Relaxed structures: Al2SiS

Films of Al2SiS with (110) faces were cut to different thicknesses. Each has the bulk's composition, and bare surfaces. The in-plane lattice was held at the bulk's, and all atoms relaxed.

Al2SiS (I-42d), relaxed in r2SCAN+D4:
{"group": "I-42d", "cell": {"a": 5.527, "c": 11.229}, "sites": [["Al", "8d", 0.2473, 0.75, 0.125], ["S", "4b", 0, 0, 0.5], ["Si", "4a", 0, 0, 0]]}

The (110) surface of Al2SiS (I-42d), 3.9 Å film, relaxed in HSE06:
8
Lattice="6.86 -0.0019 0 -2.3775 6.4348 0 0 0 14.9674" pbc="T T F"
Si 2.122 3.407 5.992
S 6.631 0.108 6.801
Al 0.33 2.335 7.125
Al 2.191 5.405 7.37
Al 3.38 2.188 7.598
Al -0.859 5.553 7.842
S 5.443 3.326 8.166
Si 3.31 0.19 8.976

The (110) surface of Al2SiS (I-42d), 3.9 Å film, relaxed in PBEsol:
8
Lattice="6.8454 0 0 -2.3707 6.4218 0 0 0 14.9674" pbc="T T F"
Si 2.105 3.419 5.976
S 6.612 0.1 6.786
Al 0.35 2.319 7.153
Al 2.186 5.4 7.386
Al 3.371 2.189 7.581
Al -0.835 5.53 7.814
S 5.427 3.311 8.182
Si 3.291 0.208 8.992

The (110) surface of Al2SiS (I-42d), 3.9 Å film, relaxed in r2SCAN:
8
Lattice="6.8628 -0.003 0 -2.3796 6.4371 0 0 0 14.9674" pbc="T T F"
Si 2.114 3.414 6.001
S 6.639 0.101 6.8
Al 0.336 2.326 7.129
Al 2.188 5.417 7.367
Al 3.378 2.198 7.601
Al -0.853 5.545 7.838
S 5.449 3.319 8.167
Si 3.304 0.196 8.966

The (110) surface of Al2SiS (I-42d), 3.9 Å film, relaxed in r2SCAN+D4:
8
Lattice="6.8409 -0.0033 0 -2.3723 6.4164 0 0 0 14.9674" pbc="T T F"
Si 2.107 3.405 5.995
S 6.618 0.097 6.788
Al 0.336 2.318 7.128
Al 2.179 5.401 7.367
Al 3.365 2.193 7.601
Al -0.85 5.526 7.839
S 5.432 3.305 8.179
Si 3.293 0.197 8.973

The (110) surface of Al2SiS (I-42d), 7.8 Å film, relaxed in HSE06:
16
Lattice="6.86 -0.0019 0 -2.3775 6.4348 0 0 0 18.8814" pbc="T T F"
Si 2.374 3.19 6.11
S 6.726 0.078 6.479
Al 2.328 5.423 7.013
Al 0.368 2.268 7.071
Al 3.279 2.484 8.244
S 5.593 3.288 8.432
Al -1.375 5.701 8.371
Si 3.255 0.08 8.554
Si 6.685 0.079 10.327
S 2.163 3.289 10.449
Al 2.055 5.7 10.51
Al -0.151 2.485 10.638
Al 3.798 2.267 11.811
Al -1.101 5.424 11.869
S 3.296 0.079 12.402
Si -1.056 3.191 12.771

The (110) surface of Al2SiS (I-42d), 7.8 Å film, relaxed in PBEsol:
16
Lattice="6.8454 0 0 -2.3707 6.4218 0 0 0 18.8814" pbc="T T F"
Si 2.387 3.188 6.168
S 6.699 0.066 6.427
Al 2.342 5.415 7.116
Al 0.423 2.197 7.164
Al 3.265 2.526 8.324
Al -1.405 5.684 8.33
S 5.588 3.291 8.427
Si 3.207 0.109 8.611
Si 6.63 0.109 10.271
S 2.166 3.291 10.454
Al -0.158 2.526 10.557
Al 2.018 5.684 10.551
Al 3.846 2.197 11.717
Al -1.081 5.415 11.765
S 3.276 0.066 12.455
Si -1.036 3.188 12.713

The (110) surface of Al2SiS (I-42d), 7.8 Å film, relaxed in r2SCAN:
16
Lattice="6.8628 -0.003 0 -2.3796 6.4371 0 0 0 18.8814" pbc="T T F"
Si 2.366 3.192 6.103
S 6.735 0.078 6.488
Al 2.328 5.426 6.991
Al 0.36 2.278 7.052
Al 3.274 2.476 8.228
S 5.593 3.286 8.43
Al -1.367 5.704 8.384
Si 3.266 0.076 8.539
Si 6.698 0.074 10.343
S 2.162 3.288 10.452
Al 2.064 5.702 10.498
Al -0.158 2.478 10.653
Al 3.792 2.277 11.83
Al -1.104 5.428 11.891
S 3.303 0.079 12.394
Si -1.066 3.193 12.779

The (110) surface of Al2SiS (I-42d), 7.8 Å film, relaxed in r2SCAN+D4:
16
Lattice="6.8409 -0.0033 0 -2.3723 6.4164 0 0 0 18.8814" pbc="T T F"
Si 2.364 3.18 6.107
S 6.713 0.075 6.485
Al 2.317 5.409 6.998
Al 0.364 2.268 7.058
Al 3.262 2.474 8.237
S 5.578 3.275 8.434
Al -1.368 5.684 8.381
Si 3.252 0.078 8.546
Si 6.672 0.077 10.336
S 2.157 3.276 10.447
Al 2.052 5.683 10.5
Al -0.159 2.476 10.645
Al 3.784 2.266 11.824
Al -1.103 5.411 11.883
S 3.292 0.077 12.397
Si -1.056 3.181 12.774

The (110) surface of Al2SiS (I-42d), 11.7 Å film, relaxed in HSE06:
24
Lattice="6.86 -0.0019 0 -2.3775 6.4348 0 0 0 22.7954" pbc="T T F"
Si 2.422 3.184 6.056
S 6.782 0.023 6.564
Al 0.427 2.237 7.004
Al 2.338 5.394 6.996
Al 3.275 2.483 8.223
S 5.636 3.238 8.384
Si 3.3 0.093 8.543
Al -1.307 5.657 8.46
S 2.163 3.294 10.333
Si 6.777 0.007 10.432
Al -0.089 2.437 10.418
Al 2.098 5.723 10.491
Al 3.287 2.505 12.304
Si 5.589 3.225 12.363
Al -1.278 5.655 12.377
S 3.352 0.076 12.463
Al -0.119 2.439 14.336
Si 2.112 3.311 14.252
S 6.824 0.021 14.411
Al 2.087 5.7 14.572
Al 3.527 2.177 15.799
Al -0.761 5.454 15.792
S 5.593 3.24 16.231
Si 1.233 6.401 16.739

The (110) surface of Al2SiS (I-42d), 11.7 Å film, relaxed in PBEsol:
24
Lattice="6.8454 0 0 -2.3707 6.4218 0 0 0 22.7954" pbc="T T F"
Si 2.431 3.184 6.065
S 6.768 0.006 6.558
Al 2.334 5.382 7.046
Al 0.477 2.194 7.069
Al 3.272 2.512 8.242
S 5.628 3.229 8.388
Al -1.315 5.633 8.458
Si 3.272 0.121 8.564
S 2.151 3.3 10.325
Si 6.755 0.001 10.434
Al -0.09 2.434 10.407
Al 2.077 5.718 10.503
Al 3.263 2.507 12.292
Si 5.57 3.212 12.362
Al -1.276 5.645 12.389
S 3.337 0.09 12.471
Si 2.087 3.332 14.231
Al -0.13 2.422 14.338
S 6.813 0.018 14.408
Al 2.087 5.723 14.553
Al 3.519 2.171 15.749
Al -0.708 5.405 15.726
S 5.583 3.216 16.238
Si 1.245 6.394 16.73

The (110) surface of Al2SiS (I-42d), 11.7 Å film, relaxed in r2SCAN:
24
Lattice="6.8628 -0.003 0 -2.3796 6.4371 0 0 0 22.7954" pbc="T T F"
Si 2.417 3.186 6.057
S 6.788 0.024 6.566
Al 0.423 2.244 6.989
Al 2.341 5.4 6.986
Al 3.269 2.478 8.218
S 5.636 3.238 8.38
Si 3.307 0.09 8.538
Al -1.303 5.66 8.464
S 2.162 3.291 10.336
Si 6.781 0.007 10.435
Al -0.093 2.436 10.417
Al 2.102 5.721 10.487
Al 3.292 2.502 12.308
Si 5.591 3.225 12.36
Al -1.283 5.654 12.378
S 3.352 0.073 12.46
Al -0.114 2.441 14.331
Si 2.118 3.308 14.258
S 6.826 0.019 14.415
Al 2.079 5.697 14.578
Al 3.531 2.181 15.809
Al -0.767 5.462 15.806
S 5.599 3.243 16.23
Si 1.228 6.405 16.739

The (110) surface of Al2SiS (I-42d), 11.7 Å film, relaxed in r2SCAN+D4:
24
Lattice="6.8409 -0.0033 0 -2.3723 6.4164 0 0 0 22.7954" pbc="T T F"
Si 2.413 3.176 6.064
S 6.768 0.021 6.572
Al 0.424 2.235 6.998
Al 2.33 5.383 6.997
Al 3.259 2.475 8.227
S 5.619 3.226 8.388
Si 3.295 0.092 8.55
Al -1.302 5.639 8.471
S 2.156 3.281 10.336
Si 6.759 0.006 10.439
Al -0.093 2.429 10.418
Al 2.093 5.702 10.494
Al 3.28 2.493 12.301
Si 5.573 3.214 12.357
Al -1.279 5.637 12.377
S 3.342 0.073 12.46
Si 2.109 3.3 14.246
Al -0.116 2.431 14.325
S 6.805 0.018 14.407
Al 2.072 5.683 14.569
Al 3.516 2.175 15.798
Al -0.762 5.443 15.797
S 5.582 3.229 16.223
Si 1.227 6.384 16.731

The (110) surface of Al2SiS (I-42d), 15.7 Å film, relaxed in HSE06:
32
Lattice="6.86 -0.0019 0 -2.3775 6.4348 0 0 0 26.7094" pbc="T T F"
Si 2.446 3.16 6.081
S 6.8 0.014 6.529
Al 0.444 2.218 7.018
Al 2.365 5.386 6.98
Al 3.297 2.47 8.252
S 5.652 3.232 8.395
Al -1.292 5.647 8.426
Si 3.316 0.075 8.518
Si 6.797 0.01 10.39
Al -0.069 2.432 10.433
S 2.198 3.267 10.384
Al 2.129 5.693 10.449
Al -1.291 5.659 12.346
S 3.358 0.045 12.409
Al 3.335 2.472 12.366
Si 5.613 3.247 12.372
S 6.788 0.044 14.301
Al -0.095 2.473 14.344
Si 2.183 3.248 14.337
Al 2.139 5.658 14.363
Si 3.367 0.011 16.319
Al 3.361 2.431 16.277
S 5.628 3.266 16.325
Al -1.301 5.694 16.261
Si 6.746 0.074 18.191
S 2.222 3.233 18.315
Al 2.138 5.646 18.284
Al -0.133 2.471 18.457
Al 3.874 2.217 19.692
Al -1.065 5.387 19.729
S 3.37 0.015 20.181
Si -0.984 3.161 20.628

The (110) surface of Al2SiS (I-42d), 15.7 Å film, relaxed in PBEsol:
32
Lattice="6.8454 0 0 -2.3707 6.4218 0 0 0 26.7094" pbc="T T F"
Si 2.456 3.156 6.112
S 4.414 6.416 6.509
Al 2.365 5.373 7.042
Al 0.495 2.165 7.098
Al 3.295 2.497 8.292
S 5.645 3.225 8.401
Al -1.304 5.621 8.41
Si 3.285 0.099 8.548
Si 6.771 0.013 10.374
Al -0.064 2.435 10.416
S 2.196 3.27 10.4
Al 2.106 5.689 10.469
Al -1.292 5.654 12.333
S 3.341 0.051 12.429
Al 3.328 2.467 12.371
Si 5.605 3.243 12.364
S 6.763 0.051 14.28
Al -0.094 2.467 14.338
Si 2.182 3.243 14.346
Al 2.131 5.654 14.376
Al -1.316 5.689 16.241
Si 3.348 0.013 16.336
Al 3.359 2.435 16.293
S 5.619 3.27 16.309
Si 6.708 0.099 18.161
S 2.222 3.225 18.309
Al 2.119 5.621 18.299
Al -0.127 2.497 18.417
Al 3.918 2.165 19.612
Al -1.058 5.373 19.667
S 0.991 6.416 20.201
Si -0.967 3.156 20.598

The (110) surface of Al2SiS (I-42d), 15.7 Å film, relaxed in r2SCAN:
32
Lattice="6.8628 -0.003 0 -2.3796 6.4371 0 0 0 26.7094" pbc="T T F"
Si 2.441 3.164 6.079
S 6.807 0.016 6.531
Al 0.439 2.227 7.002
Al 2.368 5.392 6.969
Al 3.293 2.466 8.243
S 5.653 3.232 8.391
Al -1.288 5.651 8.431
Si 3.324 0.071 8.512
Si 6.802 0.008 10.396
Al -0.074 2.429 10.435
S 2.196 3.265 10.384
Al 2.133 5.693 10.443
Al -1.293 5.658 12.349
S 3.36 0.043 12.405
Al 3.336 2.47 12.366
Si 5.613 3.246 12.373
S 6.791 0.041 14.305
Al -0.096 2.472 14.343
Si 2.182 3.248 14.336
Al 2.138 5.656 14.36
Si 3.371 0.01 16.314
Al 3.358 2.428 16.275
S 5.627 3.264 16.326
Al -1.298 5.694 16.266
Si 6.755 0.07 18.197
S 2.222 3.234 18.318
Al 2.143 5.649 18.278
Al -0.139 2.467 18.466
Al 3.871 2.226 19.708
Al -1.064 5.393 19.741
S 3.375 0.018 20.179
Si -0.991 3.166 20.63

The (110) surface of Al2SiS (I-42d), 15.7 Å film, relaxed in r2SCAN+D4:
32
Lattice="6.8409 -0.0033 0 -2.3723 6.4164 0 0 0 26.7094" pbc="T T F"
Si 2.437 3.153 6.094
S 6.786 0.013 6.542
Al 0.441 2.218 7.017
Al 2.357 5.374 6.986
Al 3.282 2.462 8.26
S 5.636 3.22 8.407
Al -1.287 5.631 8.443
Si 3.311 0.073 8.529
Si 6.78 0.008 10.404
Al -0.073 2.423 10.442
S 2.19 3.255 10.391
Al 2.125 5.674 10.455
S 3.348 0.043 12.409
Al 3.324 2.461 12.367
Si 5.595 3.235 12.377
Al -1.289 5.641 12.353
S 6.769 0.041 14.301
Al -0.096 2.463 14.342
Si 2.175 3.237 14.332
Al 2.132 5.639 14.356
Si 3.359 0.01 16.305
Al 3.347 2.421 16.267
S 5.61 3.253 16.318
Al -1.296 5.675 16.254
Si 6.732 0.072 18.18
S 2.216 3.222 18.303
Al 2.133 5.629 18.267
Al -0.138 2.464 18.449
Al 3.861 2.217 19.692
Al -1.064 5.376 19.724
S 3.366 0.014 20.168
Si -0.983 3.154 20.616
